Relaxed structures: ScInN2

Biaxial strain was applied to ScInN2 in the (0001) plane. Positive strain is tensile. Indices refer to the conventional cell of the ordered crystal (R-3m). On the cubic axes of the simpler crystal in which Sc and In aren't told apart, (0001) is of the type {111}. The atoms and the rest of the lattice relaxed, so that the only stress is the imposed one.

ScInN2 (R-3m), -2% biaxial strain in the (0001) plane, relaxed in PBE (VASP):
{"group": "R-3m", "cell": {"a": 3.22, "c": 15.933}, "sites": [["In", "3a", 0, 0, 0], ["N", "6c", 0, 0, 0.2457], ["Sc", "3b", 0, 0, 0.5]]}

ScInN2 (R-3m), -1% biaxial strain in the (0001) plane, relaxed in PBE (VASP):
{"group": "R-3m", "cell": {"a": 3.253, "c": 15.848}, "sites": [["In", "3a", 0, 0, 0], ["N", "6c", 0, 0, 0.2456], ["Sc", "3b", 0, 0, 0.5]]}

ScInN2 (R-3m), +1% biaxial strain in the (0001) plane, relaxed in PBE (VASP):
{"group": "R-3m", "cell": {"a": 3.319, "c": 15.683}, "sites": [["In", "3a", 0, 0, 0], ["N", "6c", 0, 0, 0.2455], ["Sc", "3b", 0, 0, 0.5]]}

ScInN2 (R-3m), +2% biaxial strain in the (0001) plane, relaxed in PBE (VASP):
{"group": "R-3m", "cell": {"a": 3.351, "c": 15.602}, "sites": [["In", "3a", 0, 0, 0], ["N", "6c", 0, 0, 0.2454], ["Sc", "3b", 0, 0, 0.5]]}

ScInN2 (R-3m), +2% biaxial strain in the (0001) plane, other dimensions held, relaxed in PBE (VASP):
{"group": "R-3m", "cell": {"a": 3.351, "c": 15.765}, "sites": [["In", "3a", 0, 0, 0], ["N", "6c", 0, 0, 0.2454], ["Sc", "3b", 0, 0, 0.5]]}
